Relaxed structures: ZrO2

In ZrO2, one Zr atom in 8 was replaced by Y, In or Hf. All runs used one cell of 24 atoms, in which the atoms and the lattice relaxed.

In substituting for Zr in ZrO2 (Pca21), 1 in 8, spin-polarized, relaxed in r2SCAN (VASP):
24
Lattice="0.0095 5.1144 5.1441 0.0044 -5.1043 5.134 5.2695 -5.1067 0.0024" pbc="T T T"
O 0.73 -0.313 0.653
Zr 5.116 -3.709 1.304
Zr 2.485 -1.376 1.283
O 3.791 -2.425 2.54
O 1.186 -2.73 2.583
O 4.578 -4.767 3.131
O 1.948 -0.344 3.136
Zr 0.158 -1.373 3.844
Zr 2.789 -3.724 3.851
O 4.061 -7.467 5.126
O 1.41 -2.738 5.133
O 4.036 -2.381 5.15
O 1.454 2.35 5.188
O 3.356 -4.778 5.667
O 0.723 -0.337 5.671
O 3.374 0.34 5.677
Zr 5.12 -3.733 6.405
Zr 2.479 -1.37 6.407
O 1.262 -2.766 7.697
O 3.865 -2.34 7.713
O 4.526 -4.742 8.207
O 1.971 -0.292 8.202
Zr 2.806 -3.705 8.984
In 0.18 -1.331 9.037

Hf substituting for Zr in ZrO2 (Pca21), 1 in 8, relaxed in r2SCAN (VASP):
24
Lattice="-0.0021 5.0729 5.0972 -0.0017 -5.0631 5.0875 5.2793 -5.0682 -0.0068" pbc="T T T"
O 0.698 -0.349 0.527
Zr 5.123 -3.717 1.26
Zr 2.48 -1.352 1.259
O 1.222 -2.722 2.54
O 3.867 -2.332 2.549
O 4.565 -4.724 3.084
O 1.923 -0.34 3.08
Zr 2.803 -3.711 3.804
Zr 0.162 -1.351 3.808
O 4.063 -7.409 5.085
O 1.427 -2.714 5.09
O 4.072 -2.33 5.081
O 1.415 2.36 5.084
O 3.343 -4.709 5.637
O 0.705 -0.339 5.632
O 3.332 0.364 5.654
Zr 5.115 -3.715 6.355
Zr 2.475 -1.345 6.362
O 1.203 -2.705 7.641
O 3.854 -2.349 7.635
O 4.571 -4.732 8.192
O 1.918 -0.347 8.197
Zr 2.8 -3.717 8.901
Hf 0.169 -1.35 8.909
